Relaxed structures: MgLaZn2In

The Mg and In atoms of MgLaZn2In were arranged in different patterns on the sites that they share. All patterns used one cell of 15 atoms with 6 of these sites, and the atoms and the lattice relaxed.

MgLaZn2In (F222), I-4m2 order, relaxed in PBEsol (VASP):
{"group": "F222", "cell": {"a": 6.175, "b": 6.191, "c": 11.425}, "sites": [["In", "4d", 0.25, 0.25, 0.75], ["La", "4a", 0, 0, 0], ["Mg", "4c", 0.25, 0.25, 0.25], ["Zn", "8g", 0, 0, 0.3944]]}
